Relaxed structures: La2NiS

One point defect at a time was put into La2NiS: La vacancy (7-fold site); S interstitial. The perfect cell has 32 atoms. Its lattice was held, and the atoms relaxed.

La2NiS (Cmcm), relaxed in r2SCAN:
{"group": "Cmcm", "cell": {"a": 4.02, "b": 23.612, "c": 4.187}, "sites": [["La", "4c", 0, 0.0637, 0.25], ["La", "4c", 0, 0.3129, 0.25], ["Ni", "4c", 0, 0.4682, 0.25], ["S", "4c", 0, 0.1892, 0.25]]}

La2NiS (started in Cmcm), relaxed in PBEsol (doubtful: it relaxed to a cell whose proportions differ from the given one's by over 8%):
{"group": "P2_1/m", "cell": {"a": 3.979, "b": 4.117, "c": 11.77, "beta": 99.73}, "sites": [["La", "2e", 0.0646, 0.25, 0.1294], ["La", "2e", 0.3126, 0.25, 0.6252], ["Ni", "2e", 0.4685, 0.25, 0.9371], ["S", "2e", 0.1892, 0.25, 0.3784]]}

La2NiS (Cmcm), relaxed in r2SCAN+SOC:
{"group": "Cmcm", "cell": {"a": 4.022, "b": 23.62, "c": 4.185}, "sites": [["La", "4c", 0, 0.0638, 0.25], ["La", "4c", 0, 0.3129, 0.25], ["Ni", "4c", 0, 0.4683, 0.25], ["S", "4c", 0, 0.1892, 0.25]]}

A neutral La vacancy (7-fold site) in La2NiS (Cmcm), 32-atom cell, relaxed in r2SCAN:
31
Lattice="0 0 8.3742 8.0407 0 -4.1871 2.0102 11.8059 -4.1871" pbc="T T T"
S 8.037 4.455 -5.234
La 8.052 7.382 -5.234
Ni 8.142 11.118 -5.234
La 6.033 10.435 -3.273
Ni 6.133 0.647 -3.182
La 6.019 4.453 -3.119
S 6.035 7.409 -3.149
La 2.01 10.279 -3.149
La 8.056 1.498 -1.047
S 4.028 4.496 -1.047
S 8.052 4.469 -1.047
La 8.025 7.42 -1.047
La 4.039 7.45 -1.047
Ni 4.055 11.028 -1.047
Ni 7.993 10.996 -1.047
La 2.033 4.38 1.023
La 6.019 4.453 1.026
S 2.012 7.302 1.049
Ni 6.133 0.647 1.089
Ni 1.895 0.667 1.095
S 6.035 7.409 1.055
La 2.01 10.279 1.055
La 6.033 10.435 1.179
La 4.022 1.464 3.14
La 7.984 1.498 3.14
S 4.027 4.412 3.14
La 4.02 7.351 3.14
Ni 3.922 11.195 3.14
Ni 1.895 0.667 5.186
S 2.012 7.302 5.232
La 2.033 4.38 5.257

A neutral La vacancy (7-fold site) in La2NiS (Cmcm), 32-atom cell, relaxed in PBEsol (doubtful: it relaxed to a cell whose proportions differ from the given one's by over 8%):
31
Lattice="0 0 8.2344 7.9585 0 -4.1172 1.9896 11.6008 -4.1172" pbc="T T T"
S 7.956 4.38 -5.146
La 7.97 7.256 -5.146
Ni 8.052 10.925 -5.146
La 5.967 10.23 -3.219
Ni 6.071 0.658 -3.131
La 5.957 4.381 -3.069
S 5.972 7.284 -3.095
La 1.99 10.084 -3.092
La 7.972 1.491 -1.029
S 3.987 4.391 -1.029
S 7.97 4.396 -1.029
La 3.994 7.302 -1.029
La 7.944 7.288 -1.029
Ni 4.013 10.828 -1.029
Ni 7.914 10.806 -1.029
La 2.014 4.308 1.008
La 5.957 4.381 1.01
S 1.99 7.175 1.031
S 5.972 7.284 1.036
La 1.99 10.084 1.034
Ni 1.876 0.673 1.075
Ni 6.071 0.658 1.073
La 5.967 10.23 1.16
La 3.983 1.457 3.088
La 7.914 1.488 3.088
S 3.987 4.342 3.088
La 3.976 7.229 3.088
Ni 3.884 10.96 3.088
Ni 1.876 0.673 5.1
S 1.99 7.175 5.145
La 2.014 4.308 5.168

A neutral S interstitial in La2NiS (Cmcm), 32-atom cell, relaxed in r2SCAN:
33
Lattice="0 0 8.3742 8.0407 0 -4.1871 2.0102 11.8059 -4.1871" pbc="T T T"
S 7.984 4.383 -5.297
La 7.98 7.323 -5.297
Ni 7.955 10.922 -5.297
La 5.965 4.195 -3.23
S 5.97 7.172 -3.201
La 2.008 10.213 -3.215
La 5.901 10.183 -3.207
Ni 5.971 0.796 -2.994
La 3.959 1.403 -1.11
La 7.977 1.367 -1.11
S 7.968 4.269 -1.11
S 3.981 4.356 -1.11
La 7.985 7.156 -1.11
La 3.941 7.278 -1.11
S 7.959 9.913 -1.11
Ni 3.964 10.688 -1.11
Ni 5.971 0.796 0.774
Ni 1.955 0.807 0.981
La 5.965 4.195 1.009
La 1.959 4.336 0.979
S 5.97 7.172 0.98
S 1.947 7.26 0.982
La 2.008 10.213 0.994
La 5.901 10.183 0.987
Ni 5.985 0.239 3.077
La 3.61 1.433 3.077
S 3.957 4.348 3.077
La 3.966 7.271 3.077
Ni 3.961 10.701 3.077
Ni 1.955 0.807 5.173
La 1.959 4.336 5.175
S 1.947 7.26 5.171
La 0.309 1.457 7.264

A neutral S interstitial in La2NiS (Cmcm), 32-atom cell, relaxed in PBEsol (doubtful: it relaxed to a cell whose proportions differ from the given one's by over 8%):
33
Lattice="0 0 8.2344 7.9585 0 -4.1172 1.9896 11.6008 -4.1172" pbc="T T T"
S 7.901 4.333 -5.209
La 7.898 7.187 -5.209
Ni 7.872 10.698 -5.209
La 5.905 4.161 -3.169
La 1.934 10.011 -3.16
La 5.89 9.987 -3.156
S 5.905 7.061 -3.148
Ni 5.903 0.785 -2.934
La 7.905 1.347 -1.092
La 3.914 1.418 -1.092
S 7.897 4.165 -1.092
S 3.94 4.302 -1.092
La 7.899 6.988 -1.092
La 3.907 7.151 -1.092
S 7.877 9.684 -1.092
Ni 3.935 10.634 -1.092
Ni 5.903 0.785 0.75
Ni 1.937 0.618 0.965
La 5.905 4.161 0.986
La 1.941 4.263 0.96
S 1.93 7.128 0.966
S 5.905 7.061 0.965
La 1.934 10.011 0.976
La 5.89 9.987 0.972
Ni 5.924 0.186 3.026
La 3.637 1.482 3.026
La 8.203 1.499 3.026
S 3.917 4.316 3.026
La 3.923 7.153 3.026
Ni 3.911 10.657 3.026
Ni 1.937 0.618 5.086
La 1.941 4.263 5.091
S 1.93 7.128 5.086

A neutral S interstitial in La2NiS (Cmcm), 32-atom cell, relaxed in r2SCAN+SOC:
33
Lattice="0 0 8.3694 8.0445 0 -4.1847 2.0111 11.8098 -4.1847" pbc="T T T"
S 7.988 4.384 -5.294
La 7.984 7.324 -5.294
Ni 7.959 10.931 -5.294
La 5.968 4.197 -3.227
S 5.973 7.174 -3.199
La 2.008 10.215 -3.212
La 5.905 10.186 -3.206
Ni 5.974 0.799 -2.995
La 3.96 1.406 -1.11
La 7.983 1.369 -1.11
S 7.973 4.269 -1.11
S 3.983 4.358 -1.11
La 7.989 7.156 -1.11
La 3.943 7.281 -1.11
S 7.963 9.912 -1.11
Ni 3.967 10.696 -1.11
Ni 5.974 0.799 0.776
Ni 1.956 0.802 0.981
La 5.968 4.197 1.008
La 1.96 4.338 0.978
S 5.973 7.174 0.98
S 1.948 7.261 0.982
La 2.008 10.215 0.993
La 5.905 10.186 0.987
Ni 5.987 0.233 3.075
La 3.615 1.436 3.075
S 3.958 4.35 3.075
La 3.967 7.274 3.075
Ni 3.962 10.709 3.075
Ni 1.956 0.802 5.17
La 1.96 4.338 5.172
S 1.948 7.261 5.169
La 0.306 1.459 7.26
